Tetragonal SrYFe2O5 from first principles

This crystal was modelled from BaYFe2O5 (P4/mmm) by replacing Ba by Sr.

r2SCAN: meta-GGA DFT (our DFT code), gave the structure
HSE06: hybrid DFT (our DFT code), relaxed for itself
PBEsol: plane-wave DFT (our DFT code), relaxed for itself

Computing times, on virtual CPUs of a shared AMD EPYC server
Method | k-points | One run
r2SCAN (our DFT code) | 8×8×4 | 72 s on 1 CPU
r2SCAN (VASP) | 8×8×4 | not given
PBEsol (our DFT code) | 8×8×4 | 46 s on 1 CPU
LAK (VASP) | 8×8×4 | not given
OFR2 (VASP) | 8×8×4 | not given
HSE12s (our DFT code) | 8×8×4 | 83 s on 6 CPUs
HSE06 (our DFT code) | 8×8×4 | 57 s on 8 CPUs
PBEsol+DMFT (w2dynamics) | 10×10×6 | not given
One run is the wall time to compute the 9-atom cell from scratch, at fixed geometry with those k-points, plus any analysis of its bands, orbitals and charges, which differs between methods. DMFT's k-points and times are for primitive cells, which can have fewer atoms, and one run covers its bands and all the iterations of its loop.

A machine-learned potential finds that this structure, once disturbed, distorts and gains at least 26 meV per atom. r2SCAN tends to overstate a metal's moments. HSE06 tends to make a metal's bands too wide and its moments too large, so a GGA is often nearer to measurement. Bulk SrYFe2O5 was computed with parallel spins. At its relaxed geometry under PBEsol, the lower of two antiparallel starts ends within 15 meV per magnetic atom, so the true order is left open. That test may not hold for r2SCAN, which finds much larger moments.

Formation energy (eV/atom): r2SCAN gives −2.513, HSE06 gives −2.462, PBEsol gives −2.279
Spin moment per atom (μB): r2SCAN gives 0.95, HSE06 gives 1.00, PBEsol gives 0.72
Volume per atom (Å³): r2SCAN gives 12.24, HSE06 gives 12.39, PBEsol gives 11.41
Bulk modulus (GPa): HSE06 gives 148, PBEsol gives 133

It has no band gap in r2SCAN, and the states at the Fermi level are mainly Fe d. It has none in HSE12s or HSE06 either. Dynamical mean-field theory (PBEsol+DMFT in w2dynamics; U = 7.2 eV and J = 0.82 eV on Fe d; a static U of 8 eV on O p) describes the paramagnet at 600 K. Such results depend on U and J, and some true Mott insulators stay metals. The paramagnet is a bad metal, in which d electrons of Fe scatter too strongly to form quasiparticles, so it has no mass enhancement. It has unscreened d moments of up to 4.1 μB.

At 0 K, PBEsol finds no imaginary vibration at the zone centre, though HSE06 finds it unstable, with imaginary vibration at the zone centre (down to 210i cm⁻¹).

{"space_group": "P4/mmm (No. 123)", "abc_angstrom": [3.879, 3.879, 7.321], "angles": [90, 90, 90], "sites": [["O", "1c", 0.5, 0.5, 0], ["O", "4i", 0, 0.5, 0.3052], ["Fe", "2h", 0.5, 0.5, 0.272], ["Y", "1b", 0, 0, 0.5], ["Sr", "1a", 0, 0, 0]]}